Crystal record: LuTaO4 (Pmn21)

This crystal was derived from ScTaO4 (Pmn21; itself made from TiO2 by substitution) by replacing Sc by Lu.

How was it computed?
The geometry is from PBEsol (420 eV cutoff) under symmetry constraints. Values from the machine-learned potential SevenNet-l3i5 and r2SCAN follow a separate relaxation.

Computing times, on virtual CPUs of a shared Intel Xeon (Granite Rapids) server
Method | k-points | One run
PBEsol | 6×4×3 | 2.5 min on 1 CPU
r2SCAN | 6×4×3 | 82 s on 1 CPU
SevenNet-l3i5 | n/a | under 1 s on 1 CPU
One run is the wall time to compute the 12-atom cell from scratch, at fixed geometry with those k-points, plus any analysis of its bands, orbitals and charges, which differs between methods.

The relaxed crystal lies within 0.1 Å of the higher symmetry Imm2. In a test of crystals so near a higher symmetry, about one in twenty had stopped over 1 meV per atom short of its minimum.

Where are the atoms?
The crystal is orthorhombic, Pmn21 (No. 31), with a = 3.966 Å, b = 6.472 Å, c = 9.797 Å. Its sites are O 2a (0, 0.251, 0.066), 2a (0, 0.011, 0.763), 2a (0, 0.484, 0.761), 2a (0, 0.751, 0.404); Lu 2a (0, 0.749, 0.641); Ta 2a (0, 0.249, 0.865). Lu has 5 O at 2.08 to 2.32 Å; Ta has 5 O at 1.83 to 2.02 Å.

What is known of its stability?
At 0 K, PBEsol finds no imaginary vibration at the zone centre.

What does the calculation predict?
Band gap (eV): PBEsol gives 4.35, r2SCAN gives 4.87
Formation energy (eV/atom): PBEsol gives −3.126, SevenNet-l3i5 gives −3.187, r2SCAN gives −3.337
Volume per atom (Å³): PBEsol gives 20.96, SevenNet-l3i5 gives 21.32, r2SCAN gives 21.08
Bulk modulus (GPa): PBEsol gives 108, SevenNet-l3i5 gives 106
Harmonic-mean electron mass (m_e): PBEsol gives 0.984, r2SCAN gives 1.033
Shear modulus (GPa): PBEsol gives 21, SevenNet-l3i5 gives 22

In PBEsol the gap is indirect; the valence edge is mainly O p; the conduction edge is mainly Ta d.

What has been measured?
A sample of this composition has been made, with a cell that fits P2/c (Dias et al., 2016).